Ti4PtPd3Si4 (Pm)

This crystal was derived from Hf4PtPd3Si4 (Pm; itself made from HfPdSi by substitution) by replacing Hf by Ti.

Method
We optimised the atoms and lattice with plane-wave PBE, keeping the symmetry. For comparison we relaxed it with the machine-learned potential SevenNet-0.

Computing times, on virtual CPUs of a shared Intel Xeon (Granite Rapids) server
Method | k-points | One run
PBE | 5×8×4 | 3.6 min on 1 CPU
HSE06 | 3×4×2 | 6.3 min on 1 CPU
SevenNet-0 | n/a | under 1 s on 1 CPU
One run is the wall time to compute the 12-atom cell from scratch, at fixed geometry with those k-points, plus any analysis of its bands, orbitals and charges, which differs between methods.

Properties
Property | PBE | SevenNet-0
Formation energy (eV/atom) | −0.894 | −0.913
Volume per atom (Å³) | 14.95 | 14.99
Bulk modulus (GPa) | n/a | 163

It has no band gap in PBE.

Stability
At 0 K, SevenNet-0 finds no imaginary vibration in a supercell of 48 atoms.

Structure
data_Ti4PtPd3Si4
_symmetry_space_group_name_H-M 'Pm'
_symmetry_Int_Tables_number 6
_cell_length_a 6.363
_cell_length_b 3.797
_cell_length_c 7.425
_cell_angle_alpha 90
_cell_angle_beta 90.2
_cell_angle_gamma 90
loop_
_atom_site_label
_atom_site_fract_x
_atom_site_fract_y
_atom_site_fract_z
Si1 0.2544 0 0.8742
Si2 0.7437 0.5 0.1264
Si3 0.755 0 0.6249
Si4 0.2452 0.5 0.3753
Pd1 0.8545 0.5 0.4377
Pd2 0.1469 0 0.5624
Pd3 0.6474 0 0.9368
Ti1 0.5286 0 0.3225
Ti2 0.4721 0.5 0.6771
Ti3 0.0298 0 0.175
Ti4 0.9698 0.5 0.8252
Pt1 0.3526 0.5 0.0625